Al8N2As4SbP (Fmm2)

This crystal was built from In4NAs2Sb (Pmm2; itself made from InAs by substitution) by replacing In by Al, then replacing 50% of the Sb by P in an ordered pattern.

How was it computed?
We optimised the atoms and lattice with plane-wave r2SCAN in VASP, keeping the symmetry. We then ran the hybrid HSE06 (VASP) on the result. For comparison we relaxed it with PBEsol (VASP).

Computing times, on virtual CPUs of a shared Intel Xeon server
Method | k-points | One run
r2SCAN (VASP) | 5×5×5 | not given
r2SCAN (GPAW) | 5×5×5 | 69 min on 8 CPUs
PBEsol (VASP) | 5×5×5 | not given
TPSS (VASP) | 5×5×5 | not given
HSE06 (VASP) | 3×3×3 | not given
One run is the wall time to compute the 16-atom cell from scratch, at fixed geometry with those k-points, plus any analysis of its bands, orbitals and charges, which differs between methods.

The formation energy's elemental references include orthorhombic P.

What does the calculation predict?
Band gap (eV): r2SCAN gives 0.82, HSE06 gives 1.13, PBEsol gives 0.45
Formation energy (eV/atom): r2SCAN gives −0.557, PBEsol gives −0.416
Volume per atom (Å³): r2SCAN gives 19.21, PBEsol gives 19.15
Harmonic-mean electron mass (m_e): r2SCAN gives 0.167, PBEsol gives 0.116

In r2SCAN the gap is direct in this ordered cell; the valence edge is mainly As p and Sb p; the conduction edge is mainly Al s, As s and Al p.

What is known of its stability?
At 0 K, the machine-learned potential MACE-MPA-0 finds no imaginary vibration in a supercell of 64 atoms. Its r2SCAN energy of mixing from Al4NAs2Sb and Al4NAs2P in the Pmm2 structure is +7 meV/atom.

Where are the atoms?
data_Al8N2As4SbP
_symmetry_space_group_name_H-M 'Fmm2'
_symmetry_Int_Tables_number 42
_cell_length_a 7.635
_cell_length_b 7.667
_cell_length_c 21.007
_cell_angle_alpha 90
_cell_angle_beta 90
_cell_angle_gamma 90
loop_
_atom_site_label
_atom_site_fract_x
_atom_site_fract_y
_atom_site_fract_z
N1 0.25 0.25 0.252
As1 0.25 0.25 0.4983
As2 0 0 0.855
As3 0 0 0.3615
Al1 0 0.2727 0.069
Al2 0.2613 0 0.2152
Al3 0 0.2426 0.2883
Al4 0.257 0 0.4279
P1 0 0 0.6434
Sb1 0 0 0.1388